Computed properties of Ca2CuN2 (I4/mmm)

The starting structure is a calculated one from the Alexandria database (agm002386445).

Method
Our DFT code relaxed the cell in r2SCAN, with our DFT code's soft PAW datasets, plane waves to 500 eV, Gaussian smearing of 0.1 eV. A copy was also relaxed with PBEsol (our DFT code).

Computing times, on virtual CPUs of a shared AMD EPYC server
Method | k-points | One run
r2SCAN (our DFT code) | 10×10×10 | 33 s on 1 CPU
PBEsol (our DFT code) | 10×10×10 | 14 s on 1 CPU
OFR2 (VASP) | 10×10×10 | not given
rSCAN (VASP) | 10×10×10 | not given
HSE06 (our DFT code) | 8×8×8 | 34 s on 4 CPUs
One run is the wall time to compute the 5-atom cell from scratch, at fixed geometry with those k-points, plus any analysis of its bands, orbitals and charges, which differs between methods.

The plasma energy is the unscreened one, from the bands' slopes on the Fermi surface, which was sampled on a fine grid of its own, and not on the k-mesh. It is not the plasmon's energy, which is shifted by transitions between bands. Among metals that have been measured, Drude fits to optical data mostly come within 10% of such values for simple and noble metals. They are up to about 40% lower for transition metals and their compounds, and lower still for strongly correlated ones. The mean over directions is a root mean square. The resistivity is only the part that phonons cause in a perfect, ordered crystal, by the Boltzmann equation with harmonic phonons and no thermal expansion. In tests, half of 74 compounds measured 1.1 to 2 times r2SCAN's value, or 1.2 to 2.1 times PBEsol's, in part from their defects. A quarter measured more, carbides often several times as much, and a few about a third less than was computed. The mean over directions is the inverse of the mean conductivity, and is near a polycrystal's value.

Structure
data_Ca2CuN2
_symmetry_space_group_name_H-M 'I4/mmm'
_symmetry_Int_Tables_number 139
_cell_length_a 3.531
_cell_length_b 3.531
_cell_length_c 12.284
_cell_angle_alpha 90
_cell_angle_beta 90
_cell_angle_gamma 90
loop_
_atom_site_label
_atom_site_fract_x
_atom_site_fract_y
_atom_site_fract_z
N1 0 0 0.1458
Ca1 0 0 0.3437
Cu1 0 0 0

Properties
Property | Method and value
Formation energy (eV/atom) | r2SCAN gives −0.701, PBEsol gives −0.650
Volume per atom (Å³) | r2SCAN gives 15.32, PBEsol gives 14.97
Resistivity from phonons at 300 K (mean over directions), in μΩ cm | r2SCAN gives 26.6, PBEsol gives 25.9
Drude plasma energy (mean over directions), in eV | r2SCAN gives 2.67, PBEsol gives 2.78

It has no band gap in r2SCAN, and the states at the Fermi level are mainly N p and Cu d. It has none in HSE06 either.

Stability
At 0 K, r2SCAN finds no imaginary vibration in a supercell of 320 atoms.